Crystal record: Rb2SnMg2Te4 (C2/m)

This crystal was derived from Cs2SnZn2Te4 (C2/m) by replacing Cs by Tl, then replacing Zn by Mg, then replacing Tl by Rb.

How was it computed?
The geometry is from r2SCAN (our DFT code, 500 eV cutoff) under symmetry constraints. Values from the hybrid HSE06 (our DFT code) and PBEsol (our DFT code) follow a separate relaxation.

Computing times, on virtual CPUs of a shared AMD EPYC server
Method | k-points | One run
r2SCAN (our DFT code) | 5×5×3 | 80 s on 1 CPU
r2SCAN (VASP) | 5×5×3 | not given
PBEsol (our DFT code) | 5×5×3 | 48 s on 1 CPU
mBJ (VASP) | 5×5×3 | not given
MS1 (VASP) | 5×5×3 | not given
HSE06 (our DFT code) | 4×4×2 | 75 s on 2 CPUs
Hartree-Fock (VASP) | 3×3×2 | not given
One run is the wall time to compute the 9-atom cell from scratch, at fixed geometry with those k-points, plus any analysis of its bands, orbitals and charges, which differs between methods. Semilocal runs correct the energies, forces and stresses of HSE06 (our DFT code) for a coarse k-mesh, and a single run's time leaves them out.

Spin-orbit coupling is left out of the properties listed below, though the crystal holds Te. The HSE06 k-mesh is coarse, which can put its gap about 0.05 eV off.

What does the calculation predict?
Property | Method and value
Band gap (eV) | r2SCAN gives 1.38, HSE06 gives 1.66, PBEsol gives 1.14
Formation energy (eV/atom) | r2SCAN gives −0.989, HSE06 gives −0.947, PBEsol gives −0.819
Volume per atom (Å³) | r2SCAN gives 36.63, HSE06 gives 36.65, PBEsol gives 35.09
Mean static permittivity | PBEsol gives 22.8
Bulk modulus (GPa) | PBEsol gives 21

In r2SCAN the gap is indirect; the valence edge is mainly Te p. Hartree-Fock typically makes a semiconductor's gap 5.9 eV too wide. Hartree-Fock in the program VASP disagrees on the band gap, giving 6.27 eV. Local-orbital PBEsol in the program CP2K has no result, as its relaxation didn't settle in 14 steps.

What is known of its stability?
At 0 K, r2SCAN finds no imaginary vibration at the zone centre.

Where are the atoms?
The crystal is monoclinic, C2/m (No. 12), with a = 17.214 Å, b = 4.633 Å, c = 8.751 Å, β = 109.1°. Its sites are Mg 4i (0.3287, 0, 0.020); Sn 2a (0, 0, 0); Te 4i (0.2057, 0, 0.178), 4i (0.4818, 0, 0.243); Rb 4i (0.1244, 0, 0.540).